Relaxed structures: Ti2CrCo

Films of Ti2CrCo with (110) faces were cut to different thicknesses. Each has the bulk's composition, and bare surfaces. The in-plane lattice was held at the bulk's, and all atoms relaxed.

The (110) surface of Ti2CrCo (P4/mmm), 4.2 Å film, relaxed in r2SCAN:
8
Lattice="6.0046 0 0 0 4.2002 0 0 0 15.0878" pbc="T T F"
Ti 1.631 2.1 6.373
Ti 4.374 2.1 6.373
Co 3.002 0 6.789
Cr 0 0 6.991
Cr 0 2.1 8.097
Co 3.002 2.1 8.299
Ti 1.631 0 8.715
Ti 4.374 0 8.715

The (110) surface of Ti2CrCo (P4/mmm), 4.2 Å film, relaxed in PBEsol:
8
Lattice="5.9409 0 0 0 4.1756 0 0 0 15.0878" pbc="T T F"
Ti 1.6 2.088 6.377
Ti 4.341 2.088 6.377
Co 2.97 0 6.791
Cr 0 0 6.982
Cr 0 2.088 8.106
Co 2.97 2.088 8.297
Ti 1.6 0 8.71
Ti 4.341 0 8.71

The (110) surface of Ti2CrCo (P4/mmm), 6.3 Å film, spin-polarized, relaxed in r2SCAN (doubtful):
12
Lattice="6.0046 0 0 0 4.2002 0 0 0 17.1756" pbc="T T F"
Ti 1.573 2.1 6.419
Ti 4.432 2.1 6.419
Cr 0 0 6.483
Co 3.002 0 6.648
Ti 1.545 0 8.588
Ti 4.46 0 8.588
Cr 0 2.1 8.588
Co 3.002 2.1 8.588
Co 3.002 0 10.528
Cr 0 0 10.693
Ti 1.573 2.1 10.757
Ti 4.432 2.1 10.757

The (110) surface of Ti2CrCo (P4/mmm), 6.3 Å film, spin-polarized, relaxed in PBEsol:
12
Lattice="5.9409 0 0 0 4.1756 0 0 0 17.1756" pbc="T T F"
Ti 1.522 2.088 6.49
Ti 4.419 2.088 6.49
Cr 0 0 6.561
Co 2.97 0 6.705
Ti 1.51 0 8.588
Ti 4.431 0 8.588
Cr 0 2.088 8.588
Co 2.97 2.088 8.588
Co 2.97 0 10.47
Cr 0 0 10.614
Ti 1.522 2.088 10.685
Ti 4.419 2.088 10.685

The (110) surface of Ti2CrCo (P4/mmm), 8.4 Å film, spin-polarized, relaxed in r2SCAN:
16
Lattice="6.0046 0 0 0 4.2002 0 0 0 19.2633" pbc="T T F"
Ti 1.597 2.1 6.393
Ti 4.408 2.1 6.393
Cr 0 0 6.468
Co 3.002 0 6.66
Cr 0 2.1 8.446
Co 3.002 2.1 8.528
Ti 1.514 0 8.583
Ti 4.491 0 8.583
Co 3.002 0 10.735
Ti 1.514 2.1 10.681
Ti 4.491 2.1 10.681
Cr 0 0 10.817
Co 3.002 2.1 12.603
Cr 0 2.1 12.796
Ti 1.597 0 12.87
Ti 4.408 0 12.87

The (110) surface of Ti2CrCo (P4/mmm), 8.4 Å film, spin-polarized, relaxed in PBEsol:
16
Lattice="5.9409 0 0 0 4.1756 0 0 0 19.2633" pbc="T T F"
Ti 1.544 2.088 6.476
Ti 4.397 2.088 6.476
Cr 0 0 6.592
Co 2.97 0 6.738
Cr 0 2.088 8.479
Ti 1.492 0 8.611
Ti 4.449 0 8.611
Co 2.97 2.088 8.556
Co 2.97 0 10.707
Ti 1.492 2.088 10.653
Ti 4.449 2.088 10.653
Cr 0 0 10.784
Co 2.97 2.088 12.526
Cr 0 2.088 12.671
Ti 1.544 0 12.788
Ti 4.397 0 12.788

The (110) surface of Ti2CrCo (P4/mmm), 10.4 Å film, spin-polarized, relaxed in r2SCAN (doubtful):
20
Lattice="6.0046 0 0 0 4.2002 0 0 0 21.3511" pbc="T T F"
Cr 0 0 6.414
Ti 1.59 2.1 6.369
Ti 4.414 2.1 6.369
Co 3.002 0 6.603
Ti 1.526 0 8.546
Ti 4.479 0 8.546
Cr 0 2.1 8.464
Co 3.002 2.1 8.503
Cr 0 0 10.676
Co 3.002 0 10.676
Ti 1.508 2.1 10.676
Ti 4.497 2.1 10.676
Ti 1.526 0 12.805
Ti 4.479 0 12.805
Co 3.002 2.1 12.848
Cr 0 2.1 12.887
Co 3.002 0 14.748
Cr 0 0 14.937
Ti 1.59 2.1 14.982
Ti 4.414 2.1 14.982

The (110) surface of Ti2CrCo (P4/mmm), 10.4 Å film, spin-polarized, relaxed in PBEsol:
20
Lattice="5.9409 0 0 0 4.1756 0 0 0 21.3511" pbc="T T F"
Ti 1.554 2.088 6.479
Ti 4.387 2.088 6.479
Cr 0 0 6.577
Co 2.97 0 6.731
Cr 0 2.088 8.483
Ti 1.493 0 8.611
Ti 4.448 0 8.611
Co 2.97 2.088 8.572
Cr 0 0 10.676
Co 2.97 0 10.676
Ti 1.468 2.088 10.676
Ti 4.473 2.088 10.676
Ti 1.493 0 12.74
Ti 4.448 0 12.74
Co 2.97 2.088 12.779
Cr 0 2.088 12.868
Co 2.97 0 14.62
Cr 0 0 14.774
Ti 1.554 2.088 14.872
Ti 4.387 2.088 14.872
